PdTiN2 (P63/mmc)

PdTiN2 was modelled from CuMoN2 (P63/mmc; itself made from MgMoN2 by substitution) by replacing Mo by Ti, then replacing Cu by Pd.

VASP relaxed the cell in PBEsol, with PBE PAW potentials (N, Ti_sv, Pd), a 520 eV cutoff, Gaussian smearing of 0.1 eV. A copy was also relaxed with the machine-learned potential SevenNet-l3i5.

Computing times, on virtual CPUs of a shared server
Method | k-points | One run
PBEsol (VASP) | 15×15×4 | 2.8 min on 1 CPU
SevenNet-l3i5 | n/a | under 1 s on 1 CPU
One run is the wall time to compute the 8-atom cell from scratch, at fixed geometry with those k-points, plus any analysis of its bands, orbitals and charges, which differs between methods.

A machine-learned potential finds that this structure, once disturbed, distorts and gains at least 171 meV per atom. The density of states is a broadened average over interpolated bands, and can be 20% or more from the value at the Fermi level itself. The orbitals' densities at the program's own Fermi level add up to more than the PBEsol density of states. Two such values in three are over 10% too low, and some by half.

Method | Formation energy (eV/atom) | Volume per atom (Å³) | Density of states at E_F (states/eV per atom)
PBEsol | −0.334 | 10.17 | 0.44
SevenNet-l3i5 | −0.236 | 10.59 | n/a

It has no band gap in PBEsol, and the states at the Fermi level are mainly Pd d, Ti d and N p.

At 0 K, SevenNet-l3i5 finds it unstable, with imaginary vibration at the zone centre (down to 161i cm⁻¹).

The crystal is hexagonal (P63/mmc). Its primitive cell in extended XYZ format, in Å:
8
Lattice="3.0207 0 0 -1.5103 2.616 0 0 0 10.2954" pbc="T T T"
N 0 1.744 1.455
N 0 1.744 3.693
N 1.51 0.872 6.602
N 1.51 0.872 8.841
Pd 0 0 0
Pd 0 0 5.148
Ti 1.51 0.872 2.574
Ti 0 1.744 7.722